Relaxed structures: Rb2CdZn2O4

Films of Rb2CdZn2O4 with (110) faces were cut to different thicknesses. Each has the bulk's composition, and bare surfaces. Indices refer to the conventional cell of the ordered crystal (C2/m). The in-plane lattice was held at the bulk's, and all atoms relaxed.

Rb2CdZn2O4 (C2/m), relaxed in r2SCAN+D4:
{"group": "C2/m", "cell": {"a": 13.778, "b": 3.387, "c": 6.416, "beta": 107.44}, "sites": [["Cd", "2a", 0, 0, 0], ["O", "4i", 0.0351, 0.5, 0.7974], ["O", "4i", 0.2148, 0, 0.1604], ["Rb", "4i", 0.1257, 0, 0.5275], ["Zn", "4i", 0.1721, 0.5, 0.9971]]}

The (110) surface of Rb2CdZn2O4 (C2/m), 6.5 Å film, relaxed in HSE06 (doubtful: the cells may differ in a second way, such as a distortion that only some of them made, so their differences needn't come from the stated change):
18
Lattice="6.4567 0.0022 0 -2.0718 6.9044 0 0 0 19.3064" pbc="T T F"
Rb 2.998 2.839 6.497
O 1.884 0.411 6.769
Zn -0.187 5.521 7.116
O 0.773 4.021 7.611
Cd 0.362 0.842 8.12
O 4.65 5.288 8.455
Zn -0.655 3.649 8.916
O 5.153 1.827 8.951
Rb 1.815 6.351 9.285
Rb 2.571 3.093 10.021
O 1.305 0.712 10.355
Zn -1.416 5.793 10.391
O -0.264 4.156 10.852
Cd -0.361 1.696 11.186
O 3.613 5.423 11.695
Zn 4.573 3.923 12.191
O 4.574 2.129 12.538
Rb 1.388 6.605 12.81

The (110) surface of Rb2CdZn2O4 (C2/m), 6.5 Å film, relaxed in PBEsol (doubtful: the cells may differ in a second way, such as a distortion that only some of them made, so their differences needn't come from the stated change):
18
Lattice="6.378 0 0 -2.0489 6.8224 0 0 0 19.3064" pbc="T T F"
Rb 3.128 2.812 6.654
O 1.941 0.378 6.839
Zn -0.187 5.403 7.167
O 0.771 3.89 7.642
Cd 0.392 0.915 8.094
O 4.541 5.16 8.435
O 5.061 1.778 8.95
Zn -0.634 3.581 8.99
Rb 1.816 6.249 9.235
Rb 2.513 3.081 10.072
Zn -1.415 5.749 10.317
O 1.317 0.729 10.356
O -0.212 4.169 10.871
Cd -0.392 1.592 11.212
O 3.558 5.44 11.664
Zn 4.516 3.926 12.139
O 4.437 2.129 12.467
Rb 1.201 6.517 12.653

The (110) surface of Rb2CdZn2O4 (C2/m), 6.5 Å film, relaxed in r2SCAN (doubtful: the cells may differ in a second way, such as a distortion that only some of them made, so their differences needn't come from the stated change):
18
Lattice="6.4327 0.0003 0 -2.066 6.8381 0 0 0 19.3064" pbc="T T F"
Rb 3.18 2.825 6.643
O 1.977 0.365 6.853
Zn -0.19 5.402 7.161
O 0.76 3.878 7.64
Cd 0.409 0.93 8.088
O 4.602 5.171 8.435
O 5.119 1.783 8.957
Zn -0.646 3.587 8.992
Rb 1.824 6.266 9.232
Rb 2.543 3.086 10.074
O 1.314 0.731 10.35
Zn -1.42 5.765 10.315
O -0.235 4.18 10.872
Cd -0.409 1.583 11.218
O 3.607 5.473 11.666
Zn 4.557 3.95 12.145
O 4.455 2.149 12.453
Rb 1.187 6.527 12.663

The (110) surface of Rb2CdZn2O4 (C2/m), 6.5 Å film, relaxed in r2SCAN+D4 (doubtful: the cells may differ in a second way, such as a distortion that only some of them made, so their differences needn't come from the stated change):
18
Lattice="6.4069 0.0025 0 -2.0555 6.7989 0 0 0 19.3064" pbc="T T F"
Rb 3.256 2.74 6.761
O 1.967 0.24 6.904
Zn -0.331 5.239 7.214
O 0.66 3.678 7.648
Cd 0.471 1.123 8.042
O 4.491 4.968 8.45
O 5.08 1.713 9.021
Zn -0.663 3.499 9.136
Rb 1.845 6.167 9.052
Zn -1.392 5.799 10.17
O 1.327 0.789 10.286
Rb 2.507 3.133 10.255
O -0.138 4.332 10.856
Cd 5.936 1.378 11.265
O 3.692 5.622 11.658
Zn 4.683 4.061 12.092
O 4.441 2.261 12.403
Rb 1.096 6.56 12.545

The (110) surface of Rb2CdZn2O4 (C2/m), 9.8 Å film, relaxed in HSE06 (doubtful: the cells may differ in a second way, such as a distortion that only some of them made, so their differences needn't come from the stated change):
27
Lattice="6.4567 0.0022 0 -2.0718 6.9044 0 0 0 22.5783" pbc="T T F"
Rb 3.468 2.992 6.562
O 2.289 0.507 6.79
Zn 0.092 5.609 7.152
O 1.134 4.111 7.589
Cd 0.831 1.177 8.087
O -1.464 5.291 8.461
O 5.573 1.971 9.006
Zn -0.182 3.767 9.014
Rb 2.282 6.464 9.096
Rb 3.163 3.268 10.094
O 1.718 0.917 10.229
Zn -1.004 5.996 10.257
O 0.279 4.476 10.851
Cd 0.001 1.692 11.289
O 4.107 5.814 11.727
O 4.74 2.469 12.349
Zn -1.066 4.291 12.321
Rb 3.295 0.118 12.485
Rb 2.104 3.826 13.482
O 0.885 1.414 13.572
Zn -1.889 6.521 13.564
O -0.606 4.997 14.117
Cd 5.627 2.208 14.492
O 3.252 6.179 14.99
Zn 4.294 4.681 15.426
O 4.169 2.879 15.789
Rb 2.989 0.394 16.016

The (110) surface of Rb2CdZn2O4 (C2/m), 9.8 Å film, relaxed in PBEsol (doubtful: the cells may differ in a second way, such as a distortion that only some of them made, so their differences needn't come from the stated change):
27
Lattice="6.378 0 0 -2.0489 6.8224 0 0 0 22.5783" pbc="T T F"
Rb 3.567 2.925 6.69
O 2.32 0.46 6.846
Zn 0.12 5.49 7.213
O 1.146 3.975 7.639
Cd 0.84 1.193 8.079
O -1.473 5.163 8.481
O 5.472 1.915 9.007
Zn -0.161 3.691 9.087
Rb 2.251 6.363 9.144
Rb 3.121 3.244 10.114
O 1.722 0.91 10.238
Zn -1.009 5.927 10.24
O 0.319 4.437 10.883
Cd 0 1.671 11.289
O 4.01 5.728 11.695
O 4.656 2.433 12.34
Zn -1.04 4.238 12.338
Rb 3.258 0.099 12.464
Rb 2.078 3.803 13.434
Zn -1.888 6.475 13.491
O 0.906 1.428 13.571
O -0.575 5.002 14.097
Cd 5.538 2.15 14.499
O 3.183 6.19 14.939
Zn 4.209 4.676 15.365
O 4.058 2.883 15.733
Rb 2.811 0.418 15.888

The (110) surface of Rb2CdZn2O4 (C2/m), 9.8 Å film, relaxed in r2SCAN (doubtful: the cells may differ in a second way, such as a distortion that only some of them made, so their differences needn't come from the stated change):
27
Lattice="6.4327 0.0003 0 -2.066 6.8381 0 0 0 22.5783" pbc="T T F"
Rb 3.63 2.931 6.668
O 2.364 0.448 6.847
Zn 0.137 5.49 7.198
O 1.15 3.965 7.636
Cd 0.87 1.203 8.071
O -1.453 5.185 8.472
O 5.543 1.921 9.012
Zn -0.168 3.701 9.08
Rb 2.27 6.384 9.143
Rb 3.145 3.254 10.1
O 1.737 0.907 10.23
Zn -1.006 5.942 10.24
O 0.3 4.435 10.884
Cd 0 1.675 11.289
O 4.067 5.754 11.694
O 4.696 2.444 12.348
Zn -1.06 4.247 12.339
Rb 3.288 0.097 12.478
Rb 2.097 3.805 13.435
Zn -1.898 6.488 13.498
O 0.89 1.43 13.566
O -0.613 5.004 14.106
Cd 5.563 2.148 14.508
O 3.217 6.224 14.942
Zn 4.23 4.699 15.38
O 4.069 2.903 15.731
Rb 2.803 0.42 15.91

The (110) surface of Rb2CdZn2O4 (C2/m), 9.8 Å film, relaxed in r2SCAN+D4 (doubtful: the cells may differ in a second way, such as a distortion that only some of them made, so their differences needn't come from the stated change):
27
Lattice="6.4069 0.0025 0 -2.0555 6.7989 0 0 0 22.5783" pbc="T T F"
Rb 3.645 2.906 6.677
O 2.372 0.435 6.85
Zn 0.149 5.441 7.199
O 1.151 3.91 7.644
Cd 0.876 1.201 8.068
O -1.445 5.15 8.474
O 5.516 1.901 9.019
Zn -0.167 3.673 9.093
Rb 2.257 6.343 9.155
Rb 3.132 3.238 10.1
O 1.74 0.905 10.229
Zn -1.001 5.909 10.238
O 0.309 4.408 10.89
Cd 0.001 1.666 11.289
O 4.044 5.725 11.688
O 4.668 2.429 12.349
Zn -1.053 4.221 12.34
Rb 3.277 0.096 12.479
Rb 2.096 3.79 13.423
Zn -1.888 6.458 13.485
O 0.893 1.434 13.56
O -0.609 4.981 14.104
Cd 5.532 2.133 14.51
O 3.202 6.223 14.935
Zn 4.204 4.692 15.379
O 4.036 2.9 15.728
Rb 2.764 0.428 15.902

The (110) surface of Rb2CdZn2O4 (C2/m), 13.1 Å film, relaxed in HSE06 (doubtful: the cells may differ in a second way, such as a distortion that only some of them made, so their differences needn't come from the stated change):
36
Lattice="6.4567 0.0022 0 -2.0718 6.9044 0 0 0 25.8501" pbc="T T F"
Rb 3.862 3.142 6.508
O 2.715 0.67 6.761
Zn 0.56 5.778 7.142
O 1.601 4.291 7.59
Cd 1.274 1.279 8.114
O -0.998 5.459 8.468
O -0.423 2.124 9.024
Zn 0.277 3.924 8.993
Rb 2.733 6.607 9.138
Rb 3.652 3.382 10.054
O 2.171 1.036 10.231
Zn -0.567 6.126 10.291
O 0.718 4.581 10.868
Cd 0.482 1.936 11.296
O 4.525 5.887 11.732
O 5.158 2.627 12.388
Zn -0.598 4.421 12.375
Rb 3.757 0.26 12.488
Rb 2.701 3.972 13.362
O 1.301 1.605 13.463
Zn -1.472 6.713 13.475
O -0.139 5.249 14.118
Cd -0.48 2.294 14.555
O 3.668 6.555 14.982
O 4.287 3.196 15.619
Zn -1.503 5.008 15.559
Rb 2.807 0.85 15.796
Rb 1.653 4.529 16.712
O 0.424 2.105 16.826
Zn 6.182 0.308 16.857
O -1.072 5.675 17.382
Cd 5.184 2.953 17.736
O 2.785 6.845 18.26
Zn 3.827 5.358 18.708
O 3.743 3.561 19.089
Rb 2.596 1.09 19.342

The (110) surface of Rb2CdZn2O4 (C2/m), 13.1 Å film, relaxed in PBEsol (doubtful: the cells may differ in a second way, such as a distortion that only some of them made, so their differences needn't come from the stated change):
36
Lattice="6.378 0 0 -2.0489 6.8224 0 0 0 25.8501" pbc="T T F"
Rb 3.972 3.08 6.669
O 2.739 0.624 6.829
Zn 0.575 5.658 7.215
O 1.6 4.154 7.649
Cd 1.273 1.307 8.109
O -1.022 5.329 8.499
O -0.455 2.069 9.039
Zn 0.288 3.848 9.081
Rb 2.687 6.511 9.19
Rb 3.586 3.37 10.094
O 2.173 1.04 10.242
Zn -0.573 6.067 10.278
O 0.766 4.568 10.901
Cd 0.464 1.868 11.31
O 4.444 5.823 11.726
O 5.073 2.593 12.374
Zn -0.567 4.374 12.373
Rb 3.701 0.241 12.491
Rb 2.677 3.938 13.359
O 1.305 1.585 13.476
Zn -1.482 6.627 13.477
O -0.115 5.179 14.124
Cd -0.464 2.311 14.54
O 3.563 6.433 14.949
O 4.205 3.138 15.608
Zn -1.476 4.934 15.572
Rb 2.792 0.809 15.756
Rb 1.642 4.49 16.661
Zn 6.09 0.331 16.769
O 0.455 2.11 16.811
O -1.027 5.672 17.351
Cd 5.105 2.872 17.741
O 4.778 0.025 18.201
Zn 3.754 5.343 18.635
O 3.639 3.554 19.021
Rb 2.406 1.098 19.181

The (110) surface of Rb2CdZn2O4 (C2/m), 13.1 Å film, relaxed in r2SCAN (doubtful: the cells may differ in a second way, such as a distortion that only some of them made, so their differences needn't come from the stated change):
36
Lattice="6.4327 0.0003 0 -2.066 6.8381 0 0 0 25.8501" pbc="T T F"
Rb 4.048 3.085 6.649
O 2.795 0.606 6.833
Zn 0.59 5.652 7.197
O 1.603 4.134 7.64
Cd 1.308 1.326 8.09
O -1.001 5.344 8.485
O -0.437 2.073 9.036
Zn 0.285 3.856 9.074
Rb 2.712 6.532 9.171
Rb 3.613 3.384 10.078
O 2.192 1.04 10.226
Zn -0.566 6.084 10.267
O 0.754 4.572 10.894
Cd 0.468 1.865 11.304
O 4.508 5.853 11.72
O 5.127 2.607 12.379
Zn -0.58 4.388 12.365
Rb 3.739 0.243 12.493
Rb 2.694 3.946 13.357
O 1.306 1.582 13.471
Zn -1.486 6.639 13.485
O -0.141 5.174 14.13
Cd -0.468 2.323 14.546
O 3.613 6.454 14.956
O 4.241 3.149 15.624
Zn 4.933 4.943 15.583
Rb 2.82 0.805 15.772
Rb 1.655 4.495 16.679
Zn 6.148 0.333 16.776
O 0.437 2.115 16.814
O -1.065 5.683 17.365
Cd 5.125 2.863 17.76
O 4.83 0.055 18.21
Zn 3.777 5.375 18.653
O 3.638 3.583 19.017
Rb 2.385 1.104 19.201

The (110) surface of Rb2CdZn2O4 (C2/m), 13.1 Å film, relaxed in r2SCAN+D4 (doubtful: the cells may differ in a second way, such as a distortion that only some of them made, so their differences needn't come from the stated change):
36
Lattice="6.4069 0.0025 0 -2.0555 6.7989 0 0 0 25.8501" pbc="T T F"
Rb 4.067 3.06 6.667
O 2.801 0.591 6.842
Zn 0.595 5.599 7.205
O 1.599 4.074 7.651
Cd 1.315 1.332 8.088
O -0.998 5.304 8.491
O -0.44 2.05 9.048
Zn 0.285 3.827 9.097
Rb 2.697 6.492 9.181
Rb 3.595 3.373 10.086
O 2.197 1.041 10.226
Zn -0.561 6.055 10.265
O 0.766 4.553 10.902
Cd 0.465 1.843 11.308
O 4.488 5.831 11.717
O 5.101 2.592 12.379
Zn -0.573 4.365 12.362
Rb 3.725 0.241 12.495
Rb 2.683 3.927 13.355
O 1.308 1.575 13.471
Zn -1.481 6.599 13.488
O -0.135 5.135 14.133
Cd -0.463 2.322 14.542
O 3.587 6.413 14.948
O 4.212 3.126 15.624
Zn 4.914 4.911 15.585
Rb 2.813 0.794 15.764
Rb 1.656 4.474 16.669
Zn 6.124 0.34 16.753
O 0.441 2.115 16.803
O -1.056 5.659 17.359
Cd 5.094 2.835 17.762
O 4.81 0.093 18.199
Zn 3.758 5.367 18.645
O 3.607 3.577 19.008
Rb 2.341 1.107 19.183
